Computed properties of TaZn2Al5 (C2/m)

The starting structure is a calculated one from the Alexandria database (agm002252041).

Our DFT code relaxed the cell in r2SCAN, with our DFT code's soft PAW datasets, plane waves to 500 eV, Gaussian smearing of 0.1 eV. That geometry also served for the hybrid HSE12+SOC (our DFT code). A copy was also relaxed with the machine-learned potential PET-OMat-S.

Computing times, on virtual CPUs of a shared Intel Xeon server
Method | k-points | One run
r2SCAN (our DFT code) | 10×10×5 | 2 min on 1 CPU
r2SCAN (VASP) | 10×10×5 | not given
MGGAC (VASP) | 10×10×5 | not given
r2SCAN+SOC (our DFT code) | 10×10×5 | 1.8 min on 2 CPUs
HSE12+SOC (our DFT code) | 10×10×5 | 4.4 min on 16 CPUs
HSE06 (our DFT code) | 10×10×5 | 84 s on 6 CPUs
PET-OMat-S | n/a | under 1 s on 1 CPU
One run is the wall time to compute the 8-atom cell from scratch, at fixed geometry with those k-points, plus any analysis of its bands, orbitals and charges, which differs between methods.

HSE12+SOC tends to make a metal's bands too wide and its moments too large, so a GGA is often nearer to measurement. HSE12 is a refit of the screened hybrid HSE06, with more exact exchange. The density of states is a broadened average over interpolated bands, and can be 20% or more from the value at the Fermi level itself. The k-mesh alone can make changes of about 3% in the density of states, so its trend here is hardly resolved.

Method | Formation energy (eV/atom) | Density of states within 0.4 eV of E_F (states/eV per atom)
r2SCAN | −0.088 | 0.34
HSE12+SOC | n/a | 0.29
PET-OMat-S | −0.084 | n/a

At 0 K, PBEsol in our DFT code finds it unstable against strain.

The crystal is monoclinic (C2/m). Its primitive cell in extended XYZ format, in Å:
8
Lattice="2.7712 -2.7158 -0.0062 2.7712 2.7158 -0.0062 -1.8689 0 8.3993" pbc="T T T"
Al 2.771 0 -0.006
Al 2.254 -1.351 6.303
Al 1.42 1.351 2.084
Al 1.42 -1.351 2.084
Al 2.254 1.351 6.303
Zn 0.58 0 4.368
Zn 3.093 0 4.019
Ta 0 0 0